Relaxed structures: KS

In KS, a fraction x of the K atoms was replaced by Cs. Every composition used one cell of 12 atoms with 6 of these sites, and the atoms and the lattice relaxed.

CsK5S6 (Amm2), relaxed in r2SCAN (VASP):
{"group": "Amm2", "cell": {"a": 5.985, "b": 15.06, "c": 8.547}, "sites": [["Cs", "2b", 0.5, 0, 0.3648], ["K", "2a", 0, 0, 0.6848], ["K", "4d", 0, 0.1498, 0.156], ["K", "4e", 0.5, 0.1798, 0.8219], ["S", "4c", 0.3228, 0, 0.9837], ["S", "8f", 0.1775, 0.1744, 0.5067]]}

CsK5S6 (Amm2), relaxed in PBEsol (VASP):
{"group": "Amm2", "cell": {"a": 5.874, "b": 14.922, "c": 8.501}, "sites": [["Cs", "2b", 0.5, 0, 0.3617], ["K", "2a", 0, 0, 0.6847], ["K", "4d", 0, 0.1512, 0.1567], ["K", "4e", 0.5, 0.179, 0.8224], ["S", "4c", 0.3196, 0, 0.9855], ["S", "8f", 0.1808, 0.1736, 0.5061]]}

CsKS2 (P-62m), relaxed in PBEsol (VASP):
{"group": "P-62m", "cell": {"a": 8.685, "c": 6.324}, "sites": [["Cs", "3g", 0, 0.6314, 0.5], ["K", "3f", 0, 0.3075, 0], ["S", "2e", 0, 0, 0.3321], ["S", "4h", "1/3", "2/3", 0.167]]}

Cs5KS6 (Amm2), relaxed in PBEsol (VASP):
{"group": "Amm2", "cell": {"a": 6.275, "b": 15.744, "c": 8.945}, "sites": [["Cs", "2b", 0.5, 0, 0.3576], ["Cs", "4d", 0, 0.152, 0.1496], ["Cs", "4e", 0.5, 0.1831, 0.8215], ["K", "2a", 0, 0, 0.6921], ["S", "4c", 0.332, 0, 0.9857], ["S", "8f", 0.1685, 0.1593, 0.5092]]}

CsS (P-62m), relaxed in r2SCAN (VASP):
{"group": "P-62m", "cell": {"a": 9.361, "c": 6.369}, "sites": [["Cs", "3f", 0, 0.3026, 0], ["Cs", "3g", 0, 0.6399, 0.5], ["S", "2e", 0, 0, 0.3347], ["S", "4h", "1/3", "2/3", 0.1665]]}

CsS (P-62m), relaxed in PBEsol (VASP):
{"group": "P-62m", "cell": {"a": 9.199, "c": 6.273}, "sites": [["Cs", "3f", 0, 0.3036, 0], ["Cs", "3g", 0, 0.6412, 0.5], ["S", "2e", 0, 0, 0.3325], ["S", "4h", "1/3", "2/3", 0.1687]]}
